Computed properties of W2IrRh (I-4m2)

This crystal was built from Ru2IrRh (I-4m2; itself made from Ir by substitution) by replacing Ru by W.

Method
The geometry is from PBEsol (VASP, 450 eV cutoff) under symmetry constraints. Values from the machine-learned potential MACE-MPA-0 follow a separate relaxation.

Computing times, on virtual CPUs of a shared server
Method | k-points | One run
PBEsol (VASP) | 14×14×14 | 2.4 min on 1 CPU
SCAN (VASP) | 14×14×14 | 5.2 min on 2 CPUs
MACE-MPA-0 | n/a | under 1 s on 1 CPU
One run is the wall time to compute the 4-atom cell from scratch, at fixed geometry with those k-points, plus any analysis of its bands, orbitals and charges, which differs between methods.

The plasma energy is the unscreened one, from the bands' slopes on the Fermi surface, which was sampled on a fine grid of its own, and not on the k-mesh. It is not the plasmon's energy, which is shifted by transitions between bands. Among metals that have been measured, Drude fits to optical data mostly come within 10% of such values for simple and noble metals. They are up to about 40% lower for transition metals and their compounds, and lower still for strongly correlated ones. The mean over directions is a root mean square. Spin-orbit coupling can matter with Ir and W: in tests on metals with 5d elements, it lowered the plasma energy by 5% typically and 17% at most. The product ρλ of resistivity and mean free path follows from the Fermi surface alone, which was sampled on a fine grid of its own, and not on the k-mesh. It assumes one mean free path λ for all electrons, and gives neither ρ nor λ by itself. The smaller it is, the less resistivity a thin film's or wire's surfaces add. As a guide to real films it is rough: among metals that have been measured, fits to resistivity against thickness match it for some, and are larger for most, at times tenfold. The mean over directions is a harmonic one. Spin-orbit coupling can matter with Ir and W: in tests on W and Pt, it raised ρλ by 10 to 25%.

Structure
{"space_group": "I-4m2 (No. 119)", "abc_angstrom": [3.89, 3.89, 7.773], "angles": [90, 90, 90], "sites": [["W", "2a", 0, 0, 0], ["W", "2d", 0.5, 0, 0.25], ["Rh", "2b", 0, 0, 0.5], ["Ir", "2c", 0, 0.5, 0.25]]}

Properties
Property | PBEsol | MACE-MPA-0
Formation energy (eV/atom) | −0.102 | −0.091
Volume per atom (Å³) | 14.70 | 15.14
Drude plasma energy (mean over directions), in eV | 6.02 | n/a
Resistivity times mean free path, ρλ (mean over directions), in 10⁻¹⁶ Ω m² | 7.03 | n/a

It has no band gap in PBEsol.

Stability
At 0 K, MACE-MPA-0 finds no imaginary vibration in a supercell of 32 atoms.